Relaxed structures: ScNbC2

In ScNbC2, every Sc atom was replaced by Y, Zr, Er or Lu. Each began in the structure of ScNbC2, and the atoms and the lattice relaxed within its symmetry.

LuNbC2 (R-3m), held on the lattice of ScNbC2, relaxed in PBEsol (VASP):
{"group": "R-3m", "cell": {"a": 3.175, "c": 15.785}, "sites": [["C", "6c", 0, 0, 0.2429], ["Lu", "3a", 0, 0, 0], ["Nb", "3b", 0, 0, 0.5]]}
